Relaxed structures: ScInN2

Films of ScInN2 with (010) faces were cut to different thicknesses. Each has the bulk's composition, and bare surfaces. The in-plane lattice was held at the bulk's, and all atoms relaxed.

The (010) surface of ScInN2 (Pmmn), 4.5 Å film, relaxed in LDA (Quantum ESPRESSO):
8
Lattice="6.3411 0 0 0 3.215 0 0 0 15.2618" pbc="T T F"
N 5.541 0 6.443
In 0.814 1.608 6.522
N 2.458 0 6.589
Sc 4.007 1.608 6.564
Sc 2.334 0 8.698
In 5.527 0 8.74
N 3.883 1.608 8.673
N 0.801 1.608 8.818

The (010) surface of ScInN2 (Pmmn), 6.8 Å film, relaxed in LDA (Quantum ESPRESSO):
12
Lattice="6.3411 0 0 0 3.215 0 0 0 17.5235" pbc="T T F"
N 2.486 0 6.543
N 5.55 0 6.483
In 0.829 1.608 6.489
Sc 3.971 1.608 6.601
Sc 2.301 0 8.762
In 5.534 0 8.762
N 0.821 1.608 8.762
N 3.855 1.608 8.762
Sc 3.971 1.608 10.922
N 2.486 0 10.981
N 5.55 0 11.04
In 0.829 1.608 11.035

The (010) surface of ScInN2 (Pmmn), 9.0 Å film, relaxed in LDA (Quantum ESPRESSO):
16
Lattice="6.3411 0 0 0 3.215 0 0 0 19.7853" pbc="T T F"
N 5.547 0 6.473
In 0.822 1.608 6.497
N 2.469 0 6.557
Sc 3.954 1.608 6.591
In 5.52 0 8.736
N 3.845 1.608 8.73
Sc 2.332 0 8.778
N 0.815 1.608 8.788
N 5.526 0 10.997
In 0.821 1.608 11.049
Sc 4.009 1.608 11.008
N 2.496 0 11.056
Sc 2.387 0 13.194
N 3.872 1.608 13.228
In 5.519 0 13.289
N 0.794 1.608 13.312
